Crystal record: Ti4ReCo (Cmmm)

Ti4ReCo was derived from Ti4MoCo (Cmmm) by replacing Mo by Re.

How was it computed?
The geometry is from r2SCAN (our DFT code, 500 eV cutoff) under symmetry constraints. Values from the hybrid HSE06 (our DFT code), PBEsol (our DFT code) and the hybrid HISS+SOC (our DFT code) follow a separate relaxation.

Computing times, on virtual CPUs of a shared Intel Xeon server
Method | k-points | One run
r2SCAN (our DFT code) | 9×9×8 | 2.3 min on 1 CPU
PBEsol (our DFT code) | 9×9×8 | 2.1 min on 2 CPUs
SCAN+rVV10 (VASP) | 9×9×8 | not given
r2SCAN (our DFT code, second run) | 9×9×8 | 2 min on 1 CPU
HSE06 (our DFT code) | 7×7×7 | 2.3 min on 4 CPUs
HISS+SOC (our DFT code) | 7×7×7 | 7.4 min on 16 CPUs
RPA@r2SCAN (VASP) | n/a | not given
One run is the wall time to compute the 6-atom cell from scratch, at fixed geometry with those k-points, plus any analysis of its bands, orbitals and charges, which differs between methods. The RPA's time for a cell covers about twenty starts of its program, on the primitive cell and several k-meshes, which count as one run.

The properties listed below are for a state with no moment on Co. HSE06 tends to make a metal's bands too wide and its moments too large, so a GGA is often nearer to measurement. HISS+SOC tends to make a metal's bands too wide and its moments too large, so a GGA is often nearer to measurement. HISS is a doubly range-separated hybrid on PBE, with exact exchange only at middle range. The density of states is a broadened average over interpolated bands, and can be 20% or more from the value at the Fermi level itself.

Where are the atoms?
{"space_group": "Cmmm (No. 65)", "abc_angstrom": [4.322, 9.596, 4.325], "angles": [90, 90, 90], "sites": [["Ti", "4i", 0, 0.3446, 0], ["Ti", "4j", 0, 0.1545, 0.5], ["Co", "2c", 0, 0.5, 0.5], ["Re", "2a", 0, 0, 0]]}

What does the calculation predict?
Formation energy (eV/atom): r2SCAN gives −0.256, HSE06 gives −0.207, PBEsol gives −0.282
Volume per atom (Å³): r2SCAN gives 14.95, HSE06 gives 14.85, PBEsol gives 14.56, HISS+SOC gives 14.86
Bulk modulus (GPa): r2SCAN gives 165, HSE06 gives 175, PBEsol gives 168
Density of states at E_F (states/eV per atom): r2SCAN gives 1.19, HSE06 gives 0.82, PBEsol gives 1.23, HISS+SOC gives 0.79
Shear modulus (GPa): r2SCAN gives 76, HSE06 gives 88, PBEsol gives 76
Debye temperature from elasticity (K): r2SCAN gives 415, HSE06 gives 443, PBEsol gives 413

It has no band gap in r2SCAN, and the states at the Fermi level are mainly Ti d. It has none in HSE06 or HISS+SOC either.

What is known of its stability?
At 0 K, the machine-learned potential MACE-MPA-0 finds no imaginary vibration in a supercell of 48 atoms. The RPA's numerical error is about 5 meV per atom in a crystal with a clear gap and 15 in one without, or at times three times that, so it doesn't resolve smaller differences. Its formation energies count from magnetic elements whose own energies can be 0.1 to 0.2 eV per atom off. In RPA@r2SCAN (VASP), at the r2SCAN geometry, this crystal's formation energy from the elements is −0.246 eV/atom.